Crystal record: CdHg3TeSe3 (Cm)

This crystal was modelled from CdHg3Se4 (I-42m) by replacing 25% of the Se by Te in an ordered pattern.

We optimised the atoms and lattice with plane-wave r2SCAN in our DFT code, keeping the symmetry. We then ran the hybrid HSE06 (VASP) on the result. For comparison we relaxed it with PBEsol (our DFT code).

Computing times, on virtual CPUs of a shared AMD EPYC server
Method | k-points | One run
r2SCAN (our DFT code) | 6×6×6 | 3 min on 1 CPU
PBEsol (our DFT code) | 6×6×6 | 2.4 min on 1 CPU
MS2 (VASP) | 6×6×6 | not given
HSE06 (VASP) | 3×3×3 | not given
HISS (our DFT code) | 3×3×3 | 62 s on 2 CPUs
One run is the wall time to compute the 8-atom cell from scratch, at fixed geometry with those k-points, plus any analysis of its bands, orbitals and charges, which differs between methods. Semilocal runs correct the energies, forces and stresses of HISS (our DFT code) for a coarse k-mesh, and a single run's time leaves them out.

Spin-orbit coupling is left out of the properties listed below, though the crystal holds Hg and Te.

The crystal is monoclinic (Cm). Its primitive cell in POSCAR format:
CdHg3TeSe3
1.0
-3.1398 3.1398 6.269
3.1337 -3.1337 6.263
3.1385 3.1324 -6.266
Te Se Cd Hg
1 3 1 3
Direct
0.1301 0.6217 0
0.3728 0.3759 0.5001
0.6238 0.1267 0
0.8727 0.8759 0.4999
0.5209 0.4931 0
0.9934 0.0087 0
0.2517 0.7576 0.5171
0.7346 0.2404 0.4829

Cd has 3 Se at 2.66 and 1 Te at 2.83 Å; Hg has 3 Se at 2.68 to 2.70 and 1 Te at 2.80 to 2.81 Å.

Property | Method and value
Band gap (eV) | r2SCAN gives 0.00, HSE06 gives 0.21, PBEsol gives 0.00
Formation energy (eV/atom) | r2SCAN gives −0.350, PBEsol gives −0.267
Volume per atom (Å³) | r2SCAN gives 30.81, PBEsol gives 30.02
Bulk modulus (GPa) | PBEsol gives 49
Shear modulus (GPa) | PBEsol gives 14
Debye temperature from elasticity (K) | PBEsol gives 149

It has no band gap in r2SCAN. The hybrid HISS in our DFT code disagrees on the band gap, giving 0.57 eV.

At 0 K, r2SCAN finds no imaginary vibration at the zone centre. Its r2SCAN energy of mixing from CdHg3Se4 and CdHg3Te4 in the I-42m structure is +6 meV/atom.